Trigonal BaLaAu2As2 from first principles

This crystal was modelled from BaLaNi2As2 (P-3m1) by replacing Ni by Au.

We optimised the atoms and lattice with plane-wave r2SCAN in our DFT code, keeping the symmetry. For comparison we relaxed it with PBEsol (our DFT code).

Computing times, on virtual CPUs of a shared AMD EPYC server
Method | k-points | One run
r2SCAN (our DFT code) | 10×10×4 | 46 s on 1 CPU
PBEsol (our DFT code) | 10×10×4 | 29 s on 1 CPU
SCAN (VASP) | 10×10×4 | not given
mBEEF (VASP) | 10×10×4 | not given
HSE06 (our DFT code) | 8×8×3 | 50 s on 4 CPUs
One run is the wall time to compute the 6-atom cell from scratch, at fixed geometry with those k-points, plus any analysis of its bands, orbitals and charges, which differs between methods.

The plasma energy is the unscreened one, from the bands' slopes on the Fermi surface, which was sampled on a fine grid of its own, and not on the k-mesh. It is not the plasmon's energy, which is shifted by transitions between bands. Among metals that have been measured, Drude fits to optical data mostly come within 10% of such values for simple and noble metals. They are up to about 40% lower for transition metals and their compounds, and lower still for strongly correlated ones. The mean over directions is a root mean square, and can be far from the value in any one direction: here the values in the basal plane and along c differ by a factor of up to 7.7. In so anisotropic a metal, the value for the direction that conducts least is rough, and can be off twofold or more. Spin-orbit coupling can matter with Au: in tests on metals with 5d elements, it lowered the plasma energy by 5% typically and 17% at most. The resistivity is only the part that phonons cause in a perfect, ordered crystal, by the Boltzmann equation with harmonic phonons and no thermal expansion. In tests, half of 74 compounds measured 1.1 to 2 times r2SCAN's value, or 1.2 to 2.1 times PBEsol's, in part from their defects. A quarter measured more, carbides often several times as much, and a few about a third less than was computed. Spin-orbit coupling is left out, and can matter with Au: in tests with Ta, W, Re, Ir and Pt, leaving it out put the resistivity 4 to 36% low. With a mean free path under about 3 nm a real metal's resistivity begins to saturate. That is left out, and may be why PBEsol puts titanium's and vanadium's about 25% high. Vanadium's is 60% high in r2SCAN, which makes its coupling too strong. The mean over directions is the inverse of the mean conductivity, and is near a polycrystal's value.

The crystal is trigonal (P-3m1). Its primitive cell in extended XYZ format, in Å:
6
Lattice="4.4751 0 0 -2.2375 3.8755 0 0 0 8.9184" pbc="T T T"
Au 0 2.584 2.539
Au 2.238 1.292 6.379
As 0 2.584 6.646
As 2.238 1.292 2.273
Ba 0 0 0
La 0 0 4.459

Property | r2SCAN | PBEsol
Formation energy (eV/atom) | −1.104 | −0.973
Volume per atom (Å³) | 25.78 | 24.88
Resistivity from phonons at 300 K (mean over directions), in μΩ cm | 153.4 | 112.8
Drude plasma energy (mean over directions), in eV | 2.58 | 2.50

It has no band gap in r2SCAN. It has none in HSE06 either.

At 0 K, r2SCAN finds no imaginary vibration in a supercell of 192 atoms.